Computed properties of La4InSnPb4 (P4/m)

La4InSnPb4 was derived from La4InSnGe4 (P4/m; itself made from Ce2InGe2 by substitution) by replacing Ge by Pb.

We optimised the atoms and lattice with plane-wave PBE in our DFT code, keeping the symmetry. For comparison we relaxed it with the machine-learned potential SevenNet-0 and r2SCAN (our DFT code).

Computing times, on virtual CPUs of a shared Intel Xeon (Granite Rapids) server
Method | k-points | One run
PBE (our DFT code) | 4×4×7 | 2.7 min on 1 CPU
r2SCAN (our DFT code) | 4×4×7 | 93 s on 1 CPU
SevenNet-0 | n/a | under 1 s on 1 CPU
One run is the wall time to compute the 10-atom cell from scratch, at fixed geometry with those k-points, plus any analysis of its bands, orbitals and charges, which differs between methods.

A machine-learned potential finds that this structure, once disturbed, distorts and gains at least 5 meV per atom. The density of states is a broadened average over interpolated bands, and can be 20% or more from the value at the Fermi level itself.

Method | Formation energy (eV/atom) | Volume per atom (Å³) | Density of states at E_F (states/eV per atom) | Highest phonon at Γ (cm⁻¹)
PBE | −0.547 | 32.50 | 0.56 | 128
SevenNet-0 | −0.581 | 32.14 | n/a | 110
r2SCAN | −0.699 | 32.07 | 0.52 | n/a

It has no band gap in PBE. PBEsol in the program GPAW has no result, as it didn't converge within the allowed steps.

At 0 K, PBE finds it unstable against strain.

Tetragonal, P4/m (No. 83), with a = 8.299 Å, c = 4.719 Å
Pb 4j (0.372, 0.133, 0)
In 1c (1/2, 1/2, 0)
Sn 1a (0, 0, 0)
La 4k (0.172, 0.321, 1/2)